Relaxed structures: BaFe2Se4

In BaFe2Se4, a fraction x of the Ba atoms was replaced by Sr. Every composition used one cell of 14 atoms with 2 of these sites, and the atoms and the lattice relaxed.

BaFe2Se4 (I4/m), not the ground state, relaxed in r2SCAN (VASP) (doubtful):
{"group": "I4/m", "cell": {"a": 7.89, "c": 5.242}, "sites": [["Ba", "2a", 0, 0, 0], ["Fe", "4d", 0, 0.5, 0.25], ["Se", "8h", 0.1156, 0.3009, 0.5]]}

BaFe2Se4 (I4/m), not the ground state, relaxed in PBEsol (VASP) (doubtful):
{"group": "I4/m", "cell": {"a": 7.698, "c": 5.174}, "sites": [["Ba", "2a", 0, 0, 0], ["Fe", "4d", 0, 0.5, 0.25], ["Se", "8h", 0.1172, 0.2943, 0.5]]}

BaSrFe4Se8 (P4/m), spin-polarized, not the ground state, unstable to distortion according to a learned potential, relaxed in PBEsol (VASP):
{"group": "P4/m", "cell": {"a": 7.644, "c": 5.174}, "sites": [["Ba", "1d", 0.5, 0.5, 0.5], ["Fe", "4i", 0, 0.5, 0.2506], ["Se", "4j", 0.2036, 0.3752, 0], ["Se", "4k", 0.1175, 0.7078, 0.5], ["Sr", "1a", 0, 0, 0]]}

SrFe2Se4 (I4/m), spin-polarized, relaxed in r2SCAN (VASP):
{"group": "I4/m", "cell": {"a": 7.996, "c": 5.428}, "sites": [["Fe", "4d", 0, 0.5, 0.25], ["Se", "8h", 0.1443, 0.3085, 0.5], ["Sr", "2a", 0, 0, 0]]}
